Relaxed structures: ScZrNi2

Films of ScZrNi2 with (110) faces were cut to different thicknesses. Each has the bulk's composition, and bare surfaces. The in-plane lattice was held at the bulk's, and all atoms relaxed.

ScZrNi2 (Fm-3m), relaxed in GAM (VASP):
{"group": "Fm-3m", "cell": {"a": 6.438}, "sites": [["Ni", "8c", 0.25, 0.25, 0.25], ["Sc", "4a", 0, 0, 0], ["Zr", "4b", 0, 0, 0.5]]}

The (110) surface of ScZrNi2 (Fm-3m), 4.5 Å film, relaxed in r2SCAN (VASP):
8
Lattice="4.4874 0 0 0 6.3462 0 0 0 15.225" pbc="T T F"
Sc 2.244 3.173 6.323
Zr 2.244 0 6.528
Ni 0 1.473 6.862
Ni 0 4.873 6.862
Ni 2.244 1.7 8.363
Ni 2.244 4.646 8.363
Zr 0 3.173 8.697
Sc 0 0 8.902

The (110) surface of ScZrNi2 (Fm-3m), 4.5 Å film, relaxed in PBEsol (Quantum ESPRESSO):
8
Lattice="4.4472 0 0 0 6.2893 0 0 0 15.225" pbc="T T F"
Sc 2.224 3.145 6.332
Zr 2.224 0 6.526
Ni 0 1.454 6.871
Ni 0 4.835 6.871
Ni 2.224 1.69 8.354
Ni 2.224 4.599 8.354
Zr 0 3.145 8.699
Sc 0 0 8.893

The (110) surface of ScZrNi2 (Fm-3m), 4.5 Å film, relaxed in GAM (VASP):
8
Lattice="4.5521 0 0 0 6.4377 0 0 0 15.225" pbc="T T F"
Sc 2.276 3.219 6.366
Zr 2.276 0 6.525
Ni 0 1.533 6.751
Ni 0 4.904 6.751
Ni 2.276 1.686 8.474
Ni 2.276 4.752 8.474
Zr 0 3.219 8.7
Sc 0 0 8.859

The (110) surface of ScZrNi2 (Fm-3m), 6.7 Å film, relaxed in r2SCAN (VASP):
12
Lattice="4.4874 0 0 0 6.3462 0 0 0 17.45" pbc="T T F"
Sc 2.244 3.173 6.38
Zr 2.244 0 6.517
Ni 0 1.548 6.739
Ni 0 4.798 6.739
Sc 0 0 8.725
Ni 2.244 1.578 8.725
Zr 0 3.173 8.725
Ni 2.244 4.768 8.725
Ni 0 1.548 10.711
Ni 0 4.798 10.711
Zr 2.244 0 10.933
Sc 2.244 3.173 11.07

The (110) surface of ScZrNi2 (Fm-3m), 6.7 Å film, relaxed in PBEsol (Quantum ESPRESSO):
12
Lattice="4.4472 0 0 0 6.2893 0 0 0 17.45" pbc="T T F"
Sc 2.224 3.145 6.398
Zr 2.224 0 6.542
Ni 0 1.535 6.753
Ni 0 4.754 6.753
Sc 0 0 8.725
Ni 2.224 1.573 8.725
Zr 0 3.145 8.725
Ni 2.224 4.716 8.725
Ni 0 1.535 10.697
Ni 0 4.754 10.697
Zr 2.224 0 10.908
Sc 2.224 3.145 11.052

The (110) surface of ScZrNi2 (Fm-3m), 6.7 Å film, relaxed in GAM (VASP):
12
Lattice="4.5521 0 0 0 6.4377 0 0 0 17.45" pbc="T T F"
Sc 2.276 3.219 6.388
Zr 2.276 0 6.52
Ni 0 1.578 6.648
Ni 0 4.86 6.648
Sc 0 0 8.725
Ni 2.276 1.625 8.725
Zr 0 3.219 8.725
Ni 2.276 4.812 8.725
Ni 0 1.578 10.802
Ni 0 4.86 10.802
Zr 2.276 0 10.93
Sc 2.276 3.219 11.062

The (110) surface of ScZrNi2 (Fm-3m), 8.9 Å film, relaxed in r2SCAN (VASP):
16
Lattice="4.4874 0 0 0 6.3462 0 0 0 19.675" pbc="T T F"
Sc 2.244 3.173 6.265
Zr 2.244 0 6.458
Ni 0 1.517 6.743
Ni 0 4.829 6.743
Ni 2.244 1.713 8.389
Ni 2.244 4.633 8.389
Zr 0 3.173 8.693
Sc 0 0 8.784
Sc 2.244 3.173 10.891
Zr 2.244 0 10.982
Ni 0 1.46 11.286
Ni 0 4.886 11.286
Ni 2.244 1.656 12.932
Ni 2.244 4.69 12.932
Zr 0 3.173 13.217
Sc 0 0 13.41

The (110) surface of ScZrNi2 (Fm-3m), 8.9 Å film, relaxed in PBEsol (Quantum ESPRESSO):
16
Lattice="4.4472 0 0 0 6.2893 0 0 0 19.675" pbc="T T F"
Sc 2.224 3.145 6.295
Zr 2.224 0 6.475
Ni 0 1.507 6.771
Ni 0 4.783 6.771
Ni 2.224 1.694 8.398
Ni 2.224 4.595 8.398
Zr 0 3.145 8.72
Sc 0 0 8.785
Sc 2.224 3.145 10.89
Zr 2.224 0 10.955
Ni 0 1.451 11.277
Ni 0 4.839 11.277
Ni 2.224 1.638 12.904
Ni 2.224 4.651 12.904
Zr 0 3.145 13.2
Sc 0 0 13.38

The (110) surface of ScZrNi2 (Fm-3m), 8.9 Å film, relaxed in GAM (VASP):
16
Lattice="4.5521 0 0 0 6.4377 0 0 0 19.675" pbc="T T F"
Sc 2.276 3.219 6.347
Zr 2.276 0 6.429
Ni 0 1.582 6.651
Ni 0 4.856 6.651
Ni 2.276 1.633 8.527
Ni 2.276 4.804 8.527
Sc 0 0 8.731
Zr 0 3.219 8.748
Zr 2.276 0 10.927
Sc 2.276 3.219 10.944
Ni 0 1.585 11.148
Ni 0 4.852 11.148
Ni 2.276 1.637 13.024
Ni 2.276 4.801 13.024
Zr 0 3.219 13.246
Sc 0 0 13.328

The (110) surface of ScZrNi2 (Fm-3m), 11.1 Å film, relaxed in r2SCAN (VASP):
20
Lattice="4.4874 0 0 0 6.3462 0 0 0 21.9" pbc="T T F"
Sc 2.244 3.173 6.326
Zr 2.244 0 6.457
Ni 0 1.537 6.732
Ni 0 4.809 6.732
Ni 2.244 1.595 8.535
Ni 2.244 4.751 8.535
Zr 0 3.173 8.7
Sc 0 0 8.753
Zr 2.244 0 10.95
Ni 0 1.597 10.95
Sc 2.244 3.173 10.95
Ni 0 4.749 10.95
Sc 0 0 13.147
Zr 0 3.173 13.2
Ni 2.244 1.595 13.365
Ni 2.244 4.751 13.365
Ni 0 1.537 15.168
Ni 0 4.809 15.168
Zr 2.244 0 15.443
Sc 2.244 3.173 15.574

The (110) surface of ScZrNi2 (Fm-3m), 11.1 Å film, relaxed in PBEsol (Quantum ESPRESSO):
20
Lattice="4.4472 0 0 0 6.2893 0 0 0 21.9" pbc="T T F"
Sc 2.224 3.145 6.364
Zr 2.224 0 6.489
Ni 0 1.524 6.765
Ni 0 4.765 6.765
Ni 2.224 1.589 8.541
Ni 2.224 4.7 8.541
Zr 0 3.145 8.724
Sc 0 0 8.766
Zr 2.224 0 10.95
Ni 0 1.57 10.95
Sc 2.224 3.145 10.95
Ni 0 4.719 10.95
Sc 0 0 13.134
Zr 0 3.145 13.176
Ni 2.224 1.589 13.359
Ni 2.224 4.7 13.359
Ni 0 1.524 15.135
Ni 0 4.765 15.135
Zr 2.224 0 15.411
Sc 2.224 3.145 15.536

The (110) surface of ScZrNi2 (Fm-3m), 11.1 Å film, relaxed in GAM (VASP):
20
Lattice="4.5521 0 0 0 6.4377 0 0 0 21.9" pbc="T T F"
Sc 2.276 3.219 6.326
Zr 2.276 0 6.428
Ni 0 1.572 6.61
Ni 0 4.866 6.61
Ni 2.276 1.614 8.569
Ni 2.276 4.823 8.569
Sc 0 0 8.71
Zr 0 3.219 8.685
Zr 2.276 0 10.95
Ni 0 1.62 10.95
Sc 2.276 3.219 10.95
Ni 0 4.818 10.95
Sc 0 0 13.19
Zr 0 3.219 13.215
Ni 2.276 1.614 13.331
Ni 2.276 4.823 13.331
Ni 0 1.572 15.29
Ni 0 4.866 15.29
Zr 2.276 0 15.472
Sc 2.276 3.219 15.574
